BaCaSr2Zr4O12 (Imm2)

This crystal was built from BaSrZr2O6 (Cm; itself made from BaTiO3 by substitution) by replacing 50% of the Ba by Ca in an ordered pattern.

Method
PBEsol: plane-wave DFT (Quantum ESPRESSO), gave the structure
HSE06: hybrid DFT (VASP), at the PBEsol geometry
MACE-MPA-0: machine-learned potential, relaxed for itself

Computing times, on virtual CPUs of a shared Intel Xeon server
Method | k-points | One run
PBEsol (Quantum ESPRESSO) | 4×4×4 | 2.3 min on 6 CPUs
mBJ (VASP) | 4×4×4 | not given
HSE06 (VASP) | 2×2×2 | not given
MACE-MPA-0 | n/a | under 1 s on 1 CPU
One run is the wall time to compute the 20-atom cell from scratch, at fixed geometry with those k-points, plus any analysis of its bands, orbitals and charges, which differs between methods.

A machine-learned potential finds that this structure, once disturbed, distorts and gains at least 27 meV per atom.

Properties
Property | PBEsol | HSE06 | MACE-MPA-0
Band gap (eV) | 3.47 | 5.08 | n/a
Formation energy (eV/atom) | −3.338 | n/a | −3.341
Volume per atom (Å³) | 14.27 | n/a | 15.01
Harmonic-mean electron mass (m_e) | 0.735 | n/a | n/a

In PBEsol the gap is nearly direct in this ordered cell; the valence edge is mainly O p; the conduction edge is mainly Zr d.

Stability
At 0 K, MACE-MPA-0 finds it unstable, with imaginary vibration at the zone centre (down to 112i cm⁻¹).

Structure
{"space_group": "Imm2 (No. 44)", "abc_angstrom": [5.831, 16.5, 5.932], "angles": [90, 90, 90], "sites": [["O", "8e", 0.261, 0.3693, 0.2722], ["O", "8e", 0.2639, 0.121, 0.275], ["O", "2b", 0.5, 0, 0.0247], ["O", "2a", 0, 0, 0.5285], ["O", "4d", 0, 0.2498, 0.5266], ["Sr", "4d", 0, 0.2541, 0.9622], ["Zr", "4d", 0, 0.3735, 0.4927], ["Zr", "4d", 0, 0.1243, 0.5028], ["Ca", "2b", 0.5, 0, 0.4123], ["Ba", "2a", 0, 0, 0.9929]]}